Relaxed structures: Sn3Si

One point defect at a time was put into Sn3Si: Sn vacancy (next to 4 Sn); Si vacancy; Sn interstitial. The perfect cell has 32 atoms. Its lattice was held, and the atoms relaxed.

A neutral Sn vacancy (next to 4 Sn) in Sn3Si (P-4m2), 32-atom cell, relaxed in PBE:
{"group": "I-42m", "cell": {"a": 12.692, "c": 12.769}, "sites": [["Si", "16j", 0.0011, 0.2472, 0.7548], ["Sn", "2a", 0, 0, 0], ["Sn", "4c", 0, 0.5, 0], ["Sn", "8i", 0.0941, 0.0941, 0.3606], ["Sn", "8i", 0.1345, 0.1345, 0.8726], ["Sn", "8i", 0.2294, 0.2294, 0.497], ["Sn", "16j", 0.1239, 0.3704, 0.6368]]}

A neutral Si vacancy in Sn3Si (P-4m2), 32-atom cell, relaxed in PBE:
{"group": "I-42m", "cell": {"a": 12.692, "c": 12.769}, "sites": [["Si", "2b", 0, 0, 0.5], ["Si", "4c", 0, 0.5, 0], ["Si", "8i", 0.248, 0.248, 0.4985], ["Sn", "8i", 0.1132, 0.1132, 0.9175], ["Sn", "8i", 0.1236, 0.1236, 0.3811], ["Sn", "16j", 0.0066, 0.2426, 0.7594], ["Sn", "16j", 0.1253, 0.3724, 0.6163]]}

A neutral Sn interstitial in Sn3Si (P-4m2), 32-atom cell, relaxed in PBE:
33
Lattice="-6.3846 6.3459 6.3459 -6.3846 6.3459 -6.3459 -6.3846 -6.3459 -6.3459" pbc="T T T"
Sn -11.213 1.499 -8.02
Sn -9.532 -0.104 -6.409
Si -6.509 3.141 -6.378
Sn -12.789 3.23 -6.289
Sn -15.736 6.311 -6.247
Si -15.642 3.633 -5.886
Sn -7.785 -4.774 -4.808
Sn -7.895 1.554 -4.839
Sn -5.126 4.715 -4.804
Sn -14.018 7.933 -4.717
Sn -11.169 4.897 -4.622
Sn -14.082 1.306 -4.517
Si -6.204 0.117 -3.423
Sn -9.439 -3.141 -3.201
Sn -15.736 3.272 -3.208
Si -6.388 6.34 -3.178
Sn -9.533 3.114 -3.141
Si -12.547 6.482 -3.037
Sn -7.697 -1.344 -1.867
Sn -4.815 1.647 -1.723
Sn -7.785 4.711 -1.601
Sn -14.018 4.802 -1.585
Sn -14.28 11.026 -1.619
Sn -11.199 1.45 -1.526
Sn -11.108 8.097 -1.422
Sn -3.149 0.032 -0.058
Si -6.296 3.133 -0.069
Si -12.681 3.104 -0.04
Sn -9.439 6.318 0.032
Sn -4.843 4.646 1.528
Sn -11.227 4.701 1.473
Sn -9.532 3.11 3.069
Si -6.204 6.096 3.29
